Relaxed structures: SnSi2Ge3

One point defect at a time was put into SnSi2Ge3: Si vacancy; Sn-on-Ge antisite (next to 2 Si and 2 Sn); H interstitial. The perfect cell has 30 atoms. Its lattice was held, and the atoms relaxed.

SnSi2Ge3 (I-4m2), relaxed in PBEsol (GPAW):
{"group": "I-4m2", "cell": {"a": 4.053, "c": 17.222}, "sites": [["Ge", "2c", 0, 0.5, 0.25], ["Ge", "4f", 0, 0.5, 0.5938], ["Si", "4e", 0, 0, 0.3286], ["Sn", "2a", 0, 0, 0]]}

A neutral Si vacancy in SnSi2Ge3 (I-4m2), 30-atom cell, relaxed in PBEsol (GPAW):
29
Lattice="-4.0528 -8.1056 0 8.1056 -4.0528 0 -2.0264 6.0792 8.6112" pbc="T T T"
Sn 0 -8.106 0.04
Ge -1.994 -4.059 1.619
Ge 6.047 -4.046 1.619
Ge 2.063 -8.078 1.653
Ge 2.026 -4.053 1.656
Ge 1.99 -0.027 1.653
Si -2.003 -6.1 2.997
Si 1.961 -6.086 3.04
Si -2.026 -2.026 2.956
Si 2.092 -2.02 3.04
Si 6.056 -2.005 2.997
Ge 4.056 -6.086 4.33
Ge -0.004 -2.02 4.33
Ge 0 2.026 4.325
Ge -0.028 -6.249 4.538
Ge 4.081 -1.856 4.538
Si -4.136 -4.054 5.717
Si -0.015 -4.075 5.676
Si 4.068 -4.03 5.676
Si 0.084 0.002 5.717
Ge 2.443 -0.012 6.557
Ge 5.662 0.012 6.557
Ge -2.063 -4.085 7.029
Ge 2.026 -4.053 7.033
Ge -1.989 0.032 7.029
Sn 2.054 -1.876 8.531
Sn 2.015 1.833 8.523
Sn -2.015 2.22 8.523
Sn -2.054 5.929 8.531

A neutral Sn-on-Ge antisite (next to 2 Si and 2 Sn) in SnSi2Ge3 (I-4m2), 30-atom cell, relaxed in PBEsol (GPAW):
30
Lattice="-4.0528 -8.1056 0 8.1056 -4.0528 0 -2.0264 6.0792 8.6112" pbc="T T T"
Sn 4.053 -4.053 0.006
Sn -4.046 -7.998 0.078
Sn -0.007 -4.16 0.078
Ge -1.996 -8.103 1.63
Ge 2.026 -8.106 1.603
Ge -2.057 -4.055 1.63
Ge 2.039 -4.08 1.636
Ge 6.067 -4.025 1.636
Si -2.026 -6.079 2.947
Si -2.012 -2.013 2.94
Si 2.012 -2.04 2.94
Si 2.043 -6.1 2.963
Si 6.063 -2.006 2.963
Ge -0.006 -6.061 4.286
Ge 4.082 -6.076 4.291
Ge 0 -2.026 4.308
Ge 4.024 -2.03 4.291
Ge 0.006 2.008 4.286
Si -3.939 -4.061 5.599
Si 3.939 0.008 5.599
Si 0.034 -4.054 5.661
Si 4.053 -4.053 5.653
Si -0.034 0.001 5.661
Ge -1.974 -4.073 6.991
Ge 2.047 -4.023 6.995
Ge -2.047 -0.03 6.995
Ge 1.974 0.021 6.991
Sn -2.026 4.053 7.008
Sn -2.025 -2.054 8.597
Sn 2.025 -1.998 8.597

A neutral Sn-on-Ge antisite (next to 2 Si and 2 Sn) in SnSi2Ge3 (I-4m2), 30-atom cell, relaxed in r2SCAN (VASP):
30
Lattice="-4.0529 -8.1057 0 8.1057 -4.0529 0 -2.0264 6.0793 8.6344" pbc="T T T"
Sn 4.053 -4.053 0.004
Sn 4.059 -12.05 0.079
Sn -0.006 -4.162 0.079
Ge -1.997 -8.102 1.639
Ge 2.026 -8.106 1.614
Ge -2.056 -4.056 1.639
Ge 2.039 -4.081 1.645
Ge 6.066 -4.025 1.645
Si -2.012 -2.013 2.948
Si 2.012 -2.04 2.948
Si -2.026 -6.079 2.956
Si 2.043 -6.099 2.973
Si 6.063 -2.007 2.973
Ge -0.007 -6.062 4.298
Ge 4.083 -6.076 4.303
Ge 0 -2.026 4.318
Ge 4.023 -2.03 4.303
Ge 0.007 2.009 4.298
Si -3.934 -4.061 5.611
Si 3.934 0.008 5.611
Si 0.034 -4.054 5.675
Si 4.053 -4.053 5.669
Si -0.034 0.001 5.675
Ge -1.973 -4.072 7.004
Ge 2.046 -4.023 7.009
Ge -2.046 -0.03 7.009
Ge 1.973 0.019 7.004
Sn -2.026 4.053 7.028
Sn -2.025 -2.054 8.621
Sn 2.025 -1.999 8.621

A neutral H interstitial in SnSi2Ge3 (I-4m2), 30-atom cell, relaxed in PBEsol (GPAW):
31
Lattice="-4.0528 -8.1056 0 8.1056 -4.0528 0 -2.0264 6.0792 8.6112" pbc="T T T"
Ge 1.937 -8.064 1.591
Ge -2.148 -4.161 1.574
Ge 1.902 -4.063 1.616
Ge 5.968 -3.931 1.585
H -0.356 -2.024 1.601
Ge 1.931 -0.04 1.614
Si -1.609 -2.025 2.583
Si -2.092 -6.131 2.946
Si 6.033 -1.961 2.946
Si 2.014 -6.071 2.958
Si 1.999 -2.05 2.958
Ge 4.158 -6.082 4.127
Ge -0.05 -6.082 4.276
Ge 4.023 -2.016 4.295
Ge -0.053 2.025 4.31
Ge 0.019 -2.034 4.358
Si 4.04 -4.094 5.562
Si -4.096 -4.005 5.588
Si 4.012 0.009 5.644
Si -0.045 -4.075 5.661
Si -0.035 -0.002 5.672
Ge 2.018 -4.078 6.925
Ge -2.101 -4.05 6.966
Ge -2.083 -0.01 6.954
Ge 1.994 0.018 6.999
Ge -2.069 4.067 6.972
Sn 1.924 -2.056 8.558
Sn -2.122 -2.026 8.592
Sn -2.13 2.006 8.572
Sn 1.907 2.05 8.607
Sn 5.994 2.046 8.588
